Tetragonal BaLa2ZnSe5 from first principles

BaLa2ZnSe5 was derived from BaLa2ZnS5 (I4/mcm) by replacing S by Se.

r2SCAN: meta-GGA DFT (our DFT code), gave the structure
HSE06: hybrid DFT (our DFT code), at the r2SCAN geometry
PBEsol: plane-wave DFT (our DFT code), relaxed for itself

Computing times, on virtual CPUs of a shared Intel Xeon server
Method | k-points | One run
r2SCAN (our DFT code) | 4×4×4 | 2.4 min on 2 CPUs
PBEsol (our DFT code) | 4×4×4 | 97 s on 1 CPU
HSE06 (our DFT code) | 2×2×2 | 1.7 min on 2 CPUs
B3LYP (VASP) | 2×2×2 | not given
One run is the wall time to compute the 18-atom cell from scratch, at fixed geometry with those k-points, plus any analysis of its bands, orbitals and charges, which differs between methods.

The crystal is tetragonal (I4/mcm). Its primitive cell in fractional coordinates:
a, b, c = 9.259, 9.259, 9.259 Å; α, β, γ = 126.65°, 126.65°, 78.82°
Se 0 0 0
Se 0.5 0.5 0
Se 0.0145 0.5145 0.8025
Se 0.9855 0.4855 0.1975
Se 0.5145 0.712 0.5
Se 0.4855 0.288 0.5
Se 0.712 0.212 0.1975
Se 0.288 0.788 0.8025
Se 0.212 0.0145 0.5
Se 0.788 0.9855 0.5
Zn 0.75 0.25 0.5
Zn 0.25 0.75 0.5
Ba 0.25 0.25 0
Ba 0.75 0.75 0
La 0.6608 0.1608 0.8216
La 0.3392 0.8392 0.1784
La 0.1608 0.3392 0.5
La 0.8392 0.6608 0.5

At 0 K, r2SCAN finds no imaginary vibration at the zone centre.

Band gap (eV): r2SCAN gives 1.35, HSE06 gives 1.69, PBEsol gives 0.80
Formation energy (eV/atom): r2SCAN gives −2.026, PBEsol gives −1.751
Volume per atom (Å³): r2SCAN gives 27.46, PBEsol gives 26.24
Mean static permittivity: r2SCAN gives 22.4
Bulk modulus (GPa): PBEsol gives 54

In r2SCAN the gap is direct; the valence edge is mainly Se p; the conduction edge is mainly La d. The hybrid B3LYP in the program VASP disagrees on the band gap, giving 2.21 eV. PBEsol in the program GPAW has no result, as it didn't converge within the allowed steps. r2SCAN+D4 in our DFT code has no result, as its dispersion term jumps near this geometry.